Crystal record: BaMg3Se4 (Pm-3m)

This crystal was derived from MgSe (Fm-3m) by replacing 25% of the Mg by Ba in an ordered pattern.

r2SCAN: meta-GGA DFT (VASP), gave the structure
HSE06: hybrid DFT (VASP), at the r2SCAN geometry
PBEsol: plane-wave DFT (VASP), relaxed for itself
PET-OMAD-S: machine-learned potential, relaxed for itself

Computing times, on virtual CPUs of a shared Intel Xeon server
Method | k-points | One run
r2SCAN (VASP) | 5×5×5 | not given
PBEsol (VASP) | 5×5×5 | not given
GLLB-SC (GPAW) | 5×5×5 | 47 s on 2 CPUs
HSE06 (VASP) | 3×3×3 | not given
N12-SX (VASP) | 3×3×3 | not given
PET-OMAD-S | n/a | under 1 s on 1 CPU
One run is the wall time to compute the 8-atom cell from scratch, at fixed geometry with those k-points, plus any analysis of its bands, orbitals and charges, which differs between methods.

A machine-learned potential finds that this structure, once disturbed, distorts and gains at least 174 meV per atom.

{"space_group": "Pm-3m (No. 221)", "abc_angstrom": [5.909, 5.909, 5.909], "angles": [90, 90, 90], "sites": [["Ba", "1a", 0, 0, 0], ["Mg", "3c", 0, 0.5, 0.5], ["Se", "1b", 0.5, 0.5, 0.5], ["Se", "3d", 0, 0, 0.5]]}

Ba has 6 Se at 2.95 Å; Mg has 6 Se at 2.95 Å.

At 0 K, PBEsol finds it unstable, with imaginary vibration at the zone centre (down to 63i cm⁻¹).

Property | r2SCAN | HSE06 | PBEsol | PET-OMAD-S
Band gap (eV) | 1.26 | 1.48 | 0.57 | n/a
Formation energy (eV/atom) | −1.374 | n/a | −1.190 | −1.178
Volume per atom (Å³) | 25.79 | n/a | 25.25 | 25.43
Bulk modulus (GPa) | n/a | n/a | 53 | 53
Harmonic-mean electron mass (m_e) | 0.219 | n/a | 0.100 | n/a
Harmonic-mean hole mass (m_e) | 0.39 | n/a | 0.30 | n/a
Shear modulus (GPa) | n/a | n/a | 31 | 30

In r2SCAN the gap is direct in this ordered cell; the valence edge is mainly Se p; the conduction edge is mainly Mg s and Se s. GLLB-SC in the program GPAW disagrees on the band gap, giving 2.25 eV.